Relaxed structures: W2Se3S

Sheets with different numbers of (100) layers were taken from layered W2Se3S, stacked as in the bulk. Indices refer to the conventional cell of the ordered crystal (Cm). On the hexagonal axes of the simpler crystal in which Se and S aren't told apart, (100) is of the type {0001}. Each sheet stands free in vacuum, and its atoms and in-plane lattice relaxed.

A sheet of W2Se3S (Cm), 1 layer, relaxed in r2SCAN+D3(BJ) (VASP):
6
Lattice="5.6585 0 0 0 3.269 0 0 0 16.4165" pbc="T T F"
Se 3.771 0 6.518
Se 0.945 1.635 6.555
W 5.641 0 8.222
W 2.847 1.635 8.218
S 3.771 0 9.733
Se 0.945 1.635 9.903

A sheet of W2Se3S (Cm), 2 layers, relaxed in r2SCAN+D3(BJ) (VASP):
12
Lattice="5.6575 0 0 0 3.2684 0 0 0 22.7369" pbc="T T F"
Se 3.768 0 6.422
Se 0.944 1.634 6.458
W 5.638 0 8.124
W 2.847 1.634 8.122
S 3.77 0 9.638
Se 0.943 1.634 9.802
Se 2.851 1.634 12.935
Se 0.017 0 12.975
W 1.924 0 14.633
W 4.716 1.634 14.642
S 2.845 1.634 16.149
Se 0.023 0 16.321
